Relaxed structures: Sr3NSb

Biaxial strain was applied to Sr3NSb in the (111) plane. Positive strain is tensile. Indices refer to the conventional cell of the ordered crystal (Pm-3m). The atoms and the rest of the lattice relaxed, so that the only stress is the imposed one.

Sr3NSb (Pm-3m), +0.8% biaxial strain in the (111) plane, relaxed in PBEsol (Quantum ESPRESSO):
{"group": "R-3m", "cell": {"a": 7.313, "c": 8.852}, "sites": [["N", "3b", 0, 0, 0.5], ["Sb", "3a", 0, 0, 0], ["Sr", "9e", 0, 0.5, 0]]}

Sr3NSb (Pm-3m), +0.8% biaxial strain in the (111) plane, relaxed in LDA (SIESTA):
{"group": "R-3m", "cell": {"a": 7.24, "c": 8.762}, "sites": [["N", "3b", 0, 0, 0.5], ["Sb", "3a", 0, 0, 0], ["Sr", "9e", 0, 0.5, 0]]}

Sr3NSb (Pm-3m), +1.6% biaxial strain in the (111) plane, relaxed in PBEsol (Quantum ESPRESSO):
{"group": "R-3m", "cell": {"a": 7.371, "c": 8.82}, "sites": [["N", "3b", 0, 0, 0.5], ["Sb", "3a", 0, 0, 0], ["Sr", "9e", 0, 0.5, 0]]}

Sr3NSb (Pm-3m), +1.6% biaxial strain in the (111) plane, relaxed in LDA (SIESTA):
{"group": "R-3m", "cell": {"a": 7.298, "c": 8.73}, "sites": [["N", "3b", 0, 0, 0.5], ["Sb", "3a", 0, 0, 0], ["Sr", "9e", 0, 0.5, 0]]}

Sr3NSb (Pm-3m), +2.4% biaxial strain in the (111) plane, relaxed in PBEsol (Quantum ESPRESSO):
{"group": "R-3m", "cell": {"a": 7.429, "c": 8.789}, "sites": [["N", "3b", 0, 0, 0.5], ["Sb", "3a", 0, 0, 0], ["Sr", "9e", 0, 0.5, 0]]}

Sr3NSb (Pm-3m), +2.4% biaxial strain in the (111) plane, relaxed in LDA (SIESTA):
{"group": "R-3m", "cell": {"a": 7.355, "c": 8.697}, "sites": [["N", "3b", 0, 0, 0.5], ["Sb", "3a", 0, 0, 0], ["Sr", "9e", 0, 0.5, 0]]}

Sr3NSb (Pm-3m), +2.4% biaxial strain in the (111) plane, other dimensions held, relaxed in PBEsol (Quantum ESPRESSO):
{"group": "R-3m", "cell": {"a": 7.429, "c": 8.886}, "sites": [["N", "3b", 0, 0, 0.5], ["Sb", "3a", 0, 0, 0], ["Sr", "9e", 0, 0.5, 0]]}

Sr3NSb (Pm-3m), +2.4% biaxial strain in the (111) plane, other dimensions held, relaxed in LDA (SIESTA):
{"group": "R-3m", "cell": {"a": 7.355, "c": 8.797}, "sites": [["N", "3b", 0, 0, 0.5], ["Sb", "3a", 0, 0, 0], ["Sr", "9e", 0, 0.5, 0]]}
